Relaxed structures: Mg3Cd3Sb4

Hydrostatic pressure was applied to Mg3Cd3Sb4. The atoms and the lattice relaxed at each pressure.

Mg3Cd3Sb4 (P-42m), unstable to distortion according to a learned potential, relaxed in PBEsol (GPAW):
{"group": "P-42m", "cell": {"a": 6.677, "c": 6.532}, "sites": [["Cd", "1c", 0, 0, 0.5], ["Cd", "2f", 0, 0.5, 0.5], ["Mg", "1d", 0.5, 0.5, 0], ["Mg", "2e", 0, 0.5, 0], ["Sb", "4n", 0.2472, 0.2472, 0.757]]}

Mg3Cd3Sb4 (P-42m), unstable to distortion according to a learned potential, relaxed in PBE+D4 (VASP):
{"group": "P-42m", "cell": {"a": 6.707, "c": 6.554}, "sites": [["Cd", "1c", 0, 0, 0.5], ["Cd", "2f", 0, 0.5, 0.5], ["Mg", "1d", 0.5, 0.5, 0], ["Mg", "2e", 0, 0.5, 0], ["Sb", "4n", 0.2473, 0.2473, 0.7618]]}

Mg3Cd3Sb4 (P-42m), unstable to distortion according to a learned potential, relaxed in PBE (SIESTA):
{"group": "P-42m", "cell": {"a": 6.842, "c": 6.671}, "sites": [["Cd", "1c", 0, 0, 0.5], ["Cd", "2f", 0, 0.5, 0.5], ["Mg", "1d", 0.5, 0.5, 0], ["Mg", "2e", 0, 0.5, 0], ["Sb", "4n", 0.2471, 0.2471, 0.7597]]}

Mg3Cd3Sb4 (P-42m), at 1.5 GPa, relaxed in PBEsol (GPAW):
{"group": "P-42m", "cell": {"a": 6.606, "c": 6.453}, "sites": [["Cd", "1c", 0, 0, 0.5], ["Cd", "2f", 0, 0.5, 0.5], ["Mg", "1d", 0.5, 0.5, 0], ["Mg", "2e", 0, 0.5, 0], ["Sb", "4n", 0.2476, 0.2476, 0.7574]]}

Mg3Cd3Sb4 (P-42m), at 1.5 GPa, relaxed in PBE+D4 (VASP):
{"group": "P-42m", "cell": {"a": 6.64, "c": 6.463}, "sites": [["Cd", "1c", 0, 0, 0.5], ["Cd", "2f", 0, 0.5, 0.5], ["Mg", "1d", 0.5, 0.5, 0], ["Mg", "2e", 0, 0.5, 0], ["Sb", "4n", 0.2473, 0.2473, 0.7624]]}

Mg3Cd3Sb4 (P-42m), at 1.5 GPa, relaxed in PBE (SIESTA):
{"group": "P-42m", "cell": {"a": 6.754, "c": 6.58}, "sites": [["Cd", "1c", 0, 0, 0.5], ["Cd", "2f", 0, 0.5, 0.5], ["Mg", "1d", 0.5, 0.5, 0], ["Mg", "2e", 0, 0.5, 0], ["Sb", "4n", 0.2466, 0.2466, 0.761]]}

Mg3Cd3Sb4 (P-42m), at 3 GPa, relaxed in PBEsol (GPAW):
{"group": "P-42m", "cell": {"a": 6.548, "c": 6.381}, "sites": [["Cd", "1c", 0, 0, 0.5], ["Cd", "2f", 0, 0.5, 0.5], ["Mg", "1d", 0.5, 0.5, 0], ["Mg", "2e", 0, 0.5, 0], ["Sb", "4n", 0.2477, 0.2477, 0.758]]}

Mg3Cd3Sb4 (P-42m), at 3 GPa, relaxed in PBE+D4 (VASP):
{"group": "P-42m", "cell": {"a": 6.581, "c": 6.387}, "sites": [["Cd", "1c", 0, 0, 0.5], ["Cd", "2f", 0, 0.5, 0.5], ["Mg", "1d", 0.5, 0.5, 0], ["Mg", "2e", 0, 0.5, 0], ["Sb", "4n", 0.2474, 0.2474, 0.7628]]}

Mg3Cd3Sb4 (P-42m), at 3 GPa, relaxed in PBE (SIESTA):
{"group": "P-42m", "cell": {"a": 6.694, "c": 6.491}, "sites": [["Cd", "1c", 0, 0, 0.5], ["Cd", "2f", 0, 0.5, 0.5], ["Mg", "1d", 0.5, 0.5, 0], ["Mg", "2e", 0, 0.5, 0], ["Sb", "4n", 0.2466, 0.2466, 0.7616]]}

Mg3Cd3Sb4 (P-42m), at 6 GPa, relaxed in PBEsol (GPAW):
{"group": "P-42m", "cell": {"a": 6.455, "c": 6.257}, "sites": [["Cd", "1c", 0, 0, 0.5], ["Cd", "2f", 0, 0.5, 0.5], ["Mg", "1d", 0.5, 0.5, 0], ["Mg", "2e", 0, 0.5, 0], ["Sb", "4n", 0.2477, 0.2477, 0.7594]]}

Mg3Cd3Sb4 (P-42m), at 6 GPa, relaxed in PBE+D4 (VASP):
{"group": "P-42m", "cell": {"a": 6.488, "c": 6.254}, "sites": [["Cd", "1c", 0, 0, 0.5], ["Cd", "2f", 0, 0.5, 0.5], ["Mg", "1d", 0.5, 0.5, 0], ["Mg", "2e", 0, 0.5, 0], ["Sb", "4n", 0.2473, 0.2473, 0.7639]]}

Mg3Cd3Sb4 (P-42m), at 6 GPa, relaxed in PBE (SIESTA):
{"group": "P-42m", "cell": {"a": 6.584, "c": 6.356}, "sites": [["Cd", "1c", 0, 0, 0.5], ["Cd", "2f", 0, 0.5, 0.5], ["Mg", "1d", 0.5, 0.5, 0], ["Mg", "2e", 0, 0.5, 0], ["Sb", "4n", 0.2468, 0.2468, 0.7624]]}
